Relaxed structures: TiNiGe

Hydrostatic pressure was applied to TiNiGe. The atoms and the lattice relaxed at each pressure.

TiNiGe (Pnma), relaxed in LDA (VASP):
{"group": "Pnma", "cell": {"a": 6.135, "b": 3.685, "c": 7.021}, "sites": [["Ge", "4c", 0.2437, 0.75, 0.6206], ["Ni", "4c", 0.1384, 0.25, 0.4406], ["Ti", "4c", 0.0255, 0.25, 0.8119]]}

TiNiGe (Pnma), relaxed in PBE (CP2K):
{"group": "Pnma", "cell": {"a": 6.28, "b": 3.762, "c": 7.183}, "sites": [["Ge", "4c", 0.2447, 0.75, 0.6204], ["Ni", "4c", 0.1381, 0.25, 0.4402], ["Ti", "4c", 0.0259, 0.25, 0.8122]]}

TiNiGe (Pnma), at 3 GPa, relaxed in PBEsol (Quantum ESPRESSO):
{"group": "Pnma", "cell": {"a": 6.134, "b": 3.685, "c": 7.04}, "sites": [["Ge", "4c", 0.2433, 0.75, 0.6216], ["Ni", "4c", 0.139, 0.25, 0.4407], ["Ti", "4c", 0.0261, 0.25, 0.8133]]}

TiNiGe (Pnma), at 3 GPa, relaxed in LDA (VASP):
{"group": "Pnma", "cell": {"a": 6.097, "b": 3.666, "c": 6.99}, "sites": [["Ge", "4c", 0.2439, 0.75, 0.6209], ["Ni", "4c", 0.1387, 0.25, 0.4406], ["Ti", "4c", 0.0259, 0.25, 0.8122]]}

TiNiGe (Pnma), at 3 GPa, relaxed in r2SCAN (VASP):
{"group": "Pnma", "cell": {"a": 6.19, "b": 3.705, "c": 7.062}, "sites": [["Ge", "4c", 0.2425, 0.75, 0.6205], ["Ni", "4c", 0.1382, 0.25, 0.4398], ["Ti", "4c", 0.0248, 0.25, 0.8127]]}

TiNiGe (Pnma), at 3 GPa, relaxed in PBE (CP2K):
{"group": "Pnma", "cell": {"a": 6.234, "b": 3.74, "c": 7.145}, "sites": [["Ge", "4c", 0.2447, 0.75, 0.6207], ["Ni", "4c", 0.1387, 0.25, 0.4402], ["Ti", "4c", 0.0262, 0.25, 0.8125]]}

TiNiGe (Pnma), at 6 GPa, relaxed in PBEsol (Quantum ESPRESSO):
{"group": "Pnma", "cell": {"a": 6.098, "b": 3.668, "c": 7.009}, "sites": [["Ge", "4c", 0.2435, 0.75, 0.6217], ["Ni", "4c", 0.1394, 0.25, 0.4407], ["Ti", "4c", 0.0264, 0.25, 0.8135]]}

TiNiGe (Pnma), at 6 GPa, relaxed in LDA (VASP):
{"group": "Pnma", "cell": {"a": 6.063, "b": 3.648, "c": 6.962}, "sites": [["Ge", "4c", 0.2441, 0.75, 0.6211], ["Ni", "4c", 0.139, 0.25, 0.4406], ["Ti", "4c", 0.0262, 0.25, 0.8124]]}

TiNiGe (Pnma), at 6 GPa, relaxed in r2SCAN (VASP):
{"group": "Pnma", "cell": {"a": 6.153, "b": 3.686, "c": 7.03}, "sites": [["Ge", "4c", 0.2426, 0.75, 0.6207], ["Ni", "4c", 0.1385, 0.25, 0.4399], ["Ti", "4c", 0.0251, 0.25, 0.813]]}

TiNiGe (Pnma), at 6 GPa, relaxed in PBE (CP2K):
{"group": "Pnma", "cell": {"a": 6.192, "b": 3.718, "c": 7.11}, "sites": [["Ge", "4c", 0.2448, 0.75, 0.6209], ["Ni", "4c", 0.1391, 0.25, 0.4402], ["Ti", "4c", 0.0265, 0.25, 0.8128]]}

TiNiGe (Pnma), at 9 GPa, relaxed in PBEsol (Quantum ESPRESSO):
{"group": "Pnma", "cell": {"a": 6.063, "b": 3.65, "c": 6.979}, "sites": [["Ge", "4c", 0.2436, 0.75, 0.6219], ["Ni", "4c", 0.1396, 0.25, 0.4407], ["Ti", "4c", 0.0266, 0.25, 0.8136]]}

TiNiGe (Pnma), at 9 GPa, relaxed in LDA (VASP):
{"group": "Pnma", "cell": {"a": 6.03, "b": 3.632, "c": 6.935}, "sites": [["Ge", "4c", 0.2443, 0.75, 0.6212], ["Ni", "4c", 0.1393, 0.25, 0.4407], ["Ti", "4c", 0.0265, 0.25, 0.8125]]}

TiNiGe (Pnma), at 9 GPa, relaxed in r2SCAN (VASP):
{"group": "Pnma", "cell": {"a": 6.118, "b": 3.668, "c": 7.0}, "sites": [["Ge", "4c", 0.2427, 0.75, 0.6209], ["Ni", "4c", 0.1389, 0.25, 0.4399], ["Ti", "4c", 0.0253, 0.25, 0.8132]]}

TiNiGe (Pnma), at 9 GPa, relaxed in PBE (CP2K):
{"group": "Pnma", "cell": {"a": 6.153, "b": 3.699, "c": 7.077}, "sites": [["Ge", "4c", 0.2449, 0.75, 0.6212], ["Ni", "4c", 0.1395, 0.25, 0.4404], ["Ti", "4c", 0.0268, 0.25, 0.8131]]}
